Relaxed structures: N2H3I3

One point defect at a time was put into N2H3I3: H vacancy (site 1 of 2); I vacancy (site 2 of 3). The perfect cell has 32 atoms. Its lattice was held, and the atoms relaxed.

N2H3I3 (P21/m), relaxed in HSE06+D3 (VASP):
{"group": "P2_1/m", "cell": {"a": 6.247, "b": 7.504, "c": 7.268, "beta": 99.3}, "sites": [["H", "2e", 0.3799, 0.75, 0.3204], ["H", "4f", 0.446, 0.14, 0.7845], ["I", "2a", 0, 0, 0], ["I", "2e", 0.1951, 0.25, 0.4238], ["I", "2e", 0.3495, 0.75, 0.7537], ["N", "2e", 0.0398, 0.75, 0.8297], ["N", "2e", 0.4662, 0.25, 0.7078]]}

N2H3I3 (P21/m), relaxed in r2SCAN+rVV10 (our DFT code):
{"group": "P2_1/m", "cell": {"a": 6.214, "b": 7.508, "c": 7.03, "beta": 97.98}, "sites": [["H", "2e", 0.3911, 0.75, 0.2969], ["H", "4f", 0.4341, 0.1398, 0.8162], ["I", "2a", 0, 0, 0], ["I", "2e", 0.1832, 0.25, 0.4469], ["I", "2e", 0.3658, 0.75, 0.7362], ["N", "2e", 0.0469, 0.75, 0.8192], ["N", "2e", 0.4549, 0.25, 0.7367]]}

A neutral H vacancy (site 1 of 2) in N2H3I3 (P21/m), 32-atom cell, spin-polarized, relaxed in HSE06+D3 (VASP):
31
Lattice="5.1338 0 7.1292 -6.247 7.504 0.053 -6.247 -7.504 0.053" pbc="T T T"
I -6.181 -3.757 0.204
I -6.181 0.005 0.204
N -6.724 -5.706 1.306
N -6.724 1.954 1.306
H -2.839 -2.693 1.54
H -2.839 -1.059 1.54
H -3.116 4.804 1.518
H -9.363 -1.052 1.571
I -2.495 1.842 1.806
I -8.742 1.91 1.859
N -3.163 -1.876 2.055
N -3.327 5.628 2.072
H -4.322 5.628 2.271
I 0.703 1.769 3.06
I -5.544 1.983 3.113
I -2.075 -1.876 3.77
I -1.898 5.628 4.093
H -3.316 -6.262 5.063
N 2.105 1.828 5.084
N -4.142 1.924 5.137
H -3.316 2.51 5.063
H -3.851 -4.718 5.306
I -4.93 -1.876 5.312
H -3.851 0.966 5.306
I 1.426 -1.876 5.567
H 1.567 1.512 5.886
H -4.68 2.24 5.939
N -0.694 5.628 5.88
N -0.393 -1.876 6.475
I -1.137 3.775 7.144
I -1.137 7.481 7.144

A neutral H vacancy (site 1 of 2) in N2H3I3 (P21/m), 32-atom cell, spin-polarized, relaxed in rVV10 (our DFT code):
31
Lattice="5.2984 0 7.0431 -6.2834 7.5804 -0.0657 -6.2834 -7.5804 -0.0657" pbc="T T T"
I -6.286 -3.774 -0.037
I -6.286 -0.016 -0.037
H -9.273 -2.728 1.078
H -9.273 -1.062 1.078
H -2.631 -2.711 1.182
H -2.631 -1.079 1.182
N -6.802 -5.732 1.255
N -6.802 1.942 1.255
N -9.467 -1.895 1.643
N -2.987 -1.895 1.702
I -8.905 1.919 1.838
I -2.622 1.871 1.903
H -4.178 5.685 1.961
I -5.629 1.966 3.134
I 0.654 1.824 3.2
I -1.806 -1.895 3.472
I -7.969 -1.895 3.692
I -4.644 -1.895 4.929
H -3.365 -6.339 5.117
H -3.365 2.548 5.117
I 1.6 -1.895 5.249
N -4.18 1.932 5.2
N 2.103 1.858 5.266
H -3.857 -4.761 5.358
H -3.857 0.971 5.358
N -0.479 5.685 5.623
N -0.422 -1.895 5.916
H -4.734 2.228 6.011
H 1.549 1.562 6.077
I -7.261 -0.001 6.866
I -0.978 3.791 6.932

A neutral H vacancy (site 1 of 2) in N2H3I3 (P21/m), 32-atom cell, spin-polarized, relaxed in r2SCAN+D3(BJ) (our DFT code):
31
Lattice="5.2019 0 7.0259 -6.2277 7.5351 -0.0213 -6.2277 -7.5351 -0.0213" pbc="T T T"
I -6.199 -3.772 0.082
I -6.199 0.004 0.082
N -6.732 -5.715 1.247
N -6.732 1.947 1.247
H -2.682 -2.696 1.32
H -9.263 -1.058 1.268
H -2.682 -1.072 1.32
H -3.035 4.826 1.289
N -9.457 -1.884 1.826
N -3.026 -1.884 1.834
I -8.793 1.914 1.812
I -2.565 1.853 1.833
H -4.216 5.651 2.087
I 0.666 1.793 3.116
I -5.561 1.975 3.095
I -1.89 -1.884 3.555
I -7.984 -1.884 3.834
H -3.334 -6.317 5.034
I -4.723 -1.884 5.048
H -3.334 2.55 5.034
N 2.089 1.831 5.135
N -4.139 1.936 5.113
H -3.82 -4.751 5.266
H -3.82 0.984 5.266
I 1.55 -1.884 5.365
N -0.557 5.651 5.684
H 1.541 1.544 5.941
H -4.687 2.223 5.919
N -0.351 -1.884 6.189
I -7.262 -0.014 6.939
I -1.034 3.782 6.961

A neutral H vacancy (site 1 of 2) in N2H3I3 (P21/m), 32-atom cell, spin-polarized, relaxed in r2SCAN+rVV10 (our DFT code):
31
Lattice="5.2022 0 6.9888 -6.2138 7.5079 -0.0319 -6.2138 -7.5079 -0.0319" pbc="T T T"
I -6.191 -3.761 0.07
I -6.191 0.007 0.07
N -6.723 -5.697 1.24
H -9.237 -2.703 1.216
H -9.237 -1.051 1.216
N -6.723 1.943 1.24
H -2.664 -2.689 1.273
H -2.664 -1.065 1.273
N -9.427 -1.877 1.777
N -3.005 -1.877 1.791
I -2.571 1.844 1.835
I -8.785 1.91 1.803
H -4.199 5.631 2.057
I 0.658 1.784 3.122
I -5.556 1.97 3.09
I -1.85 -1.877 3.502
I -7.945 -1.877 3.77
H -3.322 -6.294 5.017
I -4.683 -1.877 4.99
H -3.322 2.54 5.017
N 2.085 1.828 5.129
N -4.129 1.926 5.097
H -3.808 -4.725 5.24
H -3.808 0.971 5.24
I 1.56 -1.877 5.314
N -0.532 5.631 5.631
H 1.54 1.547 5.94
H -4.674 2.207 5.908
N -0.346 -1.877 6.128
I -7.23 -0.013 6.879
I -1.016 3.767 6.911

A neutral I vacancy (site 2 of 3) in N2H3I3 (P21/m), 32-atom cell, spin-polarized, relaxed in HSE06+D3 (VASP):
31
Lattice="5.1338 0 7.1292 -6.247 7.504 0.053 -6.247 -7.504 0.053" pbc="T T T"
I -6.245 3.797 0.058
I -6.245 7.459 0.058
N -6.633 -5.586 1.298
N -6.633 1.834 1.298
H -8.936 -2.702 1.451
H -8.936 -1.05 1.451
H -3.405 -2.7 1.694
H -3.405 -1.052 1.694
I -2.404 1.866 1.806
I -8.651 1.886 1.859
N -9.2 -1.876 1.978
H -3.96 5.628 2.047
N -3.576 -1.876 2.261
H -4.553 -1.876 2.527
I -5.466 -5.531 3.096
I -5.466 1.779 3.096
I -2.057 -1.876 4.19
I -1.796 5.628 4.161
H -3.097 -5.358 4.956
H -3.097 1.606 4.956
N -4.083 -5.492 5.156
N -4.083 1.74 5.156
I 1.268 -1.876 5.267
H 2.049 1.127 5.588
H -4.198 2.625 5.641
H -4.381 -4.751 5.781
H -4.381 0.999 5.781
N -0.719 -1.876 5.897
N -1.025 5.628 6.088
I -1.103 -3.747 7.162
I -1.103 -0.005 7.162

A neutral I vacancy (site 2 of 3) in N2H3I3 (P21/m), 32-atom cell, spin-polarized, relaxed in r2SCAN+D3(BJ) (our DFT code):
31
Lattice="5.2019 0 7.0259 -6.2277 7.5351 -0.0213 -6.2277 -7.5351 -0.0213" pbc="T T T"
H -8.837 -2.71 1.136
H -8.837 -1.058 1.136
N -6.629 -5.617 1.237
N -6.629 1.85 1.237
H -3.358 -2.71 1.489
H -3.358 -1.058 1.489
N -9.102 -1.884 1.661
I -8.689 1.893 1.802
I -2.462 1.875 1.823
H -3.88 5.651 1.816
N -3.52 -1.884 2.056
H -4.492 -1.884 2.343
I -5.471 -5.567 3.079
I -5.471 1.8 3.079
I -7.877 -1.884 3.895
I -1.963 -1.884 3.971
H -3.075 -5.428 4.911
H -3.075 1.66 4.911
N -4.061 -5.534 5.129
I 1.432 -1.884 5.056
N -4.061 1.767 5.129
H 2.034 1.127 5.65
H -4.194 2.641 5.628
N -0.597 -1.884 5.693
H -4.34 1.007 5.741
H 1.888 2.76 5.762
N -0.853 5.651 5.859
I -0.994 -3.769 6.978
I -7.222 -0.039 6.976
I -0.994 0.001 6.978
I -0.995 3.806 6.997

A neutral I vacancy (site 2 of 3) in N2H3I3 (P21/m), 32-atom cell, spin-polarized, relaxed in r2SCAN+rVV10 (our DFT code):
31
Lattice="5.2022 0 6.9888 -6.2138 7.5079 -0.0319 -6.2138 -7.5079 -0.0319" pbc="T T T"
H -8.808 -2.704 1.072
H -8.808 -1.05 1.072
N -6.612 -5.601 1.227
N -6.612 1.847 1.227
H -3.369 -2.704 1.464
H -3.369 -1.05 1.464
N -9.076 -1.877 1.597
I -8.674 1.884 1.791
I -2.461 1.87 1.823
H -3.868 5.631 1.762
N -3.523 -1.877 2.033
H -4.493 -1.877 2.335
I -5.459 -5.552 3.073
I -5.459 1.798 3.073
I -7.834 -1.877 3.82
I -1.944 -1.877 3.927
H -3.067 -5.351 4.893
H -3.067 1.597 4.893
I 1.461 -1.877 5.002
N -4.048 1.76 5.111
N 2.166 1.994 5.143
N -0.566 -1.877 5.643
H 2.077 1.098 5.615
H -4.137 2.656 5.583
H -4.365 1.034 5.748
H 1.849 2.72 5.78
N -0.824 5.631 5.796
I -0.967 -3.758 6.929
I -7.19 -0.037 6.911
I -0.967 0.004 6.929
I -0.977 3.791 6.943
